Relaxed structures: Zn4As2IBr

In Zn4As2IBr, every As atom was replaced by P, Sb or Bi. Each began in the structure of Zn4As2IBr, and the atoms and the lattice relaxed within its symmetry.

Zn4As2IBr (I-4), relaxed in LDA (VASP):
{"group": "I-4", "cell": {"a": 5.798, "c": 11.703}, "sites": [["As", "2a", 0, 0, 0], ["As", "2c", 0, 0.5, 0.25], ["Br", "2b", 0, 0, 0.5], ["I", "2d", 0, 0.5, 0.75], ["Zn", "8g", 0.1929, 0.7436, 0.1224]]}

Zn4P2IBr (I-4), relaxed in PBEsol (our DFT code):
{"group": "I-4", "cell": {"a": 5.776, "c": 11.489}, "sites": [["Br", "2b", 0, 0, 0.5], ["I", "2d", 0, 0.5, 0.75], ["P", "2a", 0, 0, 0], ["P", "2c", 0, 0.5, 0.25], ["Zn", "8g", 0.1751, 0.745, 0.1228]]}

Zn4P2IBr (I-4), relaxed in LDA (VASP):
{"group": "I-4", "cell": {"a": 5.705, "c": 11.377}, "sites": [["Br", "2b", 0, 0, 0.5], ["I", "2d", 0, 0.5, 0.75], ["P", "2a", 0, 0, 0], ["P", "2c", 0, 0.5, 0.25], ["Zn", "8g", 0.1783, 0.7444, 0.1226]]}

Zn4Sb2IBr (I-4), relaxed in PBEsol (our DFT code):
{"group": "I-4", "cell": {"a": 6.074, "c": 12.519}, "sites": [["Br", "2b", 0, 0, 0.5], ["I", "2d", 0, 0.5, 0.75], ["Sb", "2a", 0, 0, 0], ["Sb", "2c", 0, 0.5, 0.25], ["Zn", "8g", 0.2166, 0.7426, 0.1221]]}

Zn4Sb2IBr (I-4), relaxed in LDA (VASP):
{"group": "I-4", "cell": {"a": 5.998, "c": 12.352}, "sites": [["Br", "2b", 0, 0, 0.5], ["I", "2d", 0, 0.5, 0.75], ["Sb", "2a", 0, 0, 0], ["Sb", "2c", 0, 0.5, 0.25], ["Zn", "8g", 0.2199, 0.742, 0.1219]]}

Zn4Bi2IBr (I-4), unstable to distortion according to a learned potential, relaxed in PBEsol (our DFT code):
{"group": "I-4", "cell": {"a": 6.176, "c": 12.753}, "sites": [["Bi", "2a", 0, 0, 0], ["Bi", "2c", 0, 0.5, 0.25], ["Br", "2b", 0, 0, 0.5], ["I", "2d", 0, 0.5, 0.75], ["Zn", "8g", 0.2281, 0.7417, 0.1218]]}

Zn4Bi2IBr (I-4), unstable to distortion according to a learned potential, relaxed in LDA (VASP):
{"group": "I-4", "cell": {"a": 6.102, "c": 12.58}, "sites": [["Bi", "2a", 0, 0, 0], ["Bi", "2c", 0, 0.5, 0.25], ["Br", "2b", 0, 0, 0.5], ["I", "2d", 0, 0.5, 0.75], ["Zn", "8g", 0.2319, 0.7411, 0.1216]]}

Zn4Sb2IBr (I-4), held on the lattice of Zn4As2IBr, relaxed in r2SCAN (our DFT code):
{"group": "I-4", "cell": {"a": 5.93, "c": 11.896}, "sites": [["Br", "2b", 0, 0, 0.5], ["I", "2d", 0, 0.5, 0.75], ["Sb", "2a", 0, 0, 0], ["Sb", "2c", 0, 0.5, 0.25], ["Zn", "8g", 0.2255, 0.7408, 0.1212]]}

Zn4Sb2IBr (I-4), held on the lattice of Zn4As2IBr, relaxed in PBEsol (our DFT code):
{"group": "I-4", "cell": {"a": 5.872, "c": 11.832}, "sites": [["Br", "2b", 0, 0, 0.5], ["I", "2d", 0, 0.5, 0.75], ["Sb", "2a", 0, 0, 0], ["Sb", "2c", 0, 0.5, 0.25], ["Zn", "8g", 0.2293, 0.7404, 0.1211]]}

Zn4Sb2IBr (I-4), held on the lattice of Zn4As2IBr, relaxed in LDA (VASP):
{"group": "I-4", "cell": {"a": 5.798, "c": 11.703}, "sites": [["Br", "2b", 0, 0, 0.5], ["I", "2d", 0, 0.5, 0.75], ["Sb", "2a", 0, 0, 0], ["Sb", "2c", 0, 0.5, 0.25], ["Zn", "8g", 0.2318, 0.74, 0.121]]}
